Cubic YScZnIn from first principles

The starting structure is a calculated one from the Alexandria database (agm001318470).

Our DFT code relaxed the cell in r2SCAN, with our DFT code's soft PAW datasets, plane waves to 500 eV, Gaussian smearing of 0.1 eV. That geometry also served for the hybrid HSE06 (our DFT code). A copy was also relaxed with PBEsol (our DFT code) and the machine-learned potential PET-OMat-S.

Computing times, on virtual CPUs of a shared AMD EPYC server
Method | k-points | One run
r2SCAN (our DFT code) | 9×9×9 | 23 s on 1 CPU
r2SCAN (VASP) | 9×9×9 | not given
PBEsol (our DFT code) | 9×9×9 | 18 s on 1 CPU
MS1 (VASP) | 9×9×9 | not given
r2SCAN+rVV10 (our DFT code) | 9×9×9 | 16 s on 1 CPU
HSE06 (our DFT code) | 9×9×9 | 78 s on 6 CPUs
HSE12s (our DFT code) | 9×9×9 | 90 s on 6 CPUs
PET-OMat-S | n/a | under 1 s on 1 CPU
One run is the wall time to compute the 4-atom cell from scratch, at fixed geometry with those k-points, plus any analysis of its bands, orbitals and charges, which differs between methods.

The Fermi velocity is from interpolated bands, which at times puts it 10 to 20% too low. HSE06 tends to make a metal's bands too wide and its moments too large, so a GGA is often nearer to measurement. The density of states is a broadened average over interpolated bands, and can be 20% or more from the value at the Fermi level itself.

The crystal is cubic, F-43m (No. 216), with a = 7.127 Å. Its sites are Sc 4b (0, 0, 1/2); Zn 4c (1/4, 1/4, 1/4); Y 4a (0, 0, 0); In 4d (1/4, 1/4, 3/4).

At 0 K, PBEsol finds no imaginary vibration at the zone centre.

Property | r2SCAN | HSE06 | PBEsol | PET-OMat-S
Formation energy (eV/atom) | −0.481 | n/a | −0.432 | −0.417
Volume per atom (Å³) | 22.62 | n/a | 21.90 | 22.85
Bulk modulus (GPa) | n/a | n/a | 72 | 64
Density of states at E_F (states/eV per atom) | 0.68 | 0.52 | 0.78 | n/a
Shear modulus (GPa) | n/a | n/a | 35 | 28
Debye temperature from elasticity (K) | n/a | n/a | 288 | 259
Highest phonon at Γ (cm⁻¹) | n/a | n/a | 185 | 177
Mean Fermi velocity (10⁵ m/s) | 3.4 | 4.4 | 2.9 | n/a

It has no band gap in r2SCAN, and the states at the Fermi level are mainly Sc d and Y d. It has none in HSE06 or HSE12s either.